Computed properties of SnPb3 (I-42d)

SnPb3 was modelled from Sn (I41/amd) by replacing 75% of the Sn by Pb in an ordered pattern.

How was it computed?
r2SCAN: meta-GGA DFT (our DFT code), gave the structure
HSE06: hybrid DFT (our DFT code), relaxed for itself
PBEsol: plane-wave DFT (our DFT code), relaxed for itself
PBEsol+SOC: plane-wave DFT (VASP), relaxed for itself

Computing times, on virtual CPUs of a shared AMD EPYC server
Method | k-points | One run
r2SCAN (our DFT code) | 7×7×7 | 2.6 min on 1 CPU
r2SCAN (VASP) | 7×7×7 | not given
PBEsol (our DFT code) | 7×7×7 | 92 s on 1 CPU
PBEsol+SOC (VASP) | 7×7×7 | not given
MGGAC (VASP) | 7×7×7 | not given
MS2 (VASP) | 7×7×7 | not given
HSE06 (our DFT code) | 6×6×6 | 1.7 min on 12 CPUs
One run is the wall time to compute the 8-atom cell from scratch, at fixed geometry with those k-points, plus any analysis of its bands, orbitals and charges, which differs between methods.

A machine-learned potential finds that this structure, once disturbed, distorts and gains at least 76 meV per atom. HSE06 tends to make a metal's bands too wide and its moments too large, so a GGA is often nearer to measurement. The density of states is a broadened average over interpolated bands, and can be 20% or more from the value at the Fermi level itself. A review of the runs doubts the density of states from HSE06 (our DFT code), as the k-mesh, or the interpolation on it, may be too coarse.

Where are the atoms?
The crystal is tetragonal (I-42d). Its primitive cell in fractional coordinates:
a, b, c = 6.532, 6.994, 6.994 Å; α, β, γ = 77.41°, 117.84°, 117.84°
Pb 0.625 0.5 0
Pb 0.375 0 0.5
Pb 0 0.0178 0.9822
Pb 0.2322 0.4822 0.4822
Pb 0.5 0.9822 0.0178
Pb 0.7678 0.5178 0.5178
Sn 0.875 0 0.5
Sn 0.125 0.5 0

What does the calculation predict?
Property | Method and value
Formation energy (eV/atom) | r2SCAN gives 0.086, HSE06 gives 0.133, PBEsol gives 0.089, PBEsol+SOC gives 0.084
Volume per atom (Å³) | r2SCAN gives 31.24, HSE06 gives 30.96, PBEsol gives 30.25, PBEsol+SOC gives 30.38
Density of states within 0.4 eV of E_F (states/eV per atom) | r2SCAN gives 0.52, HSE06 gives 0.51, PBEsol gives 0.55, PBEsol+SOC gives 0.55

It has no band gap in r2SCAN, and the states at the Fermi level are mainly Pb p. It has none in HSE06 either.

What is known of its stability?
At 0 K, PBEsol finds a vibration that is very soft or unstable. In r2SCAN it is unstable against its elements.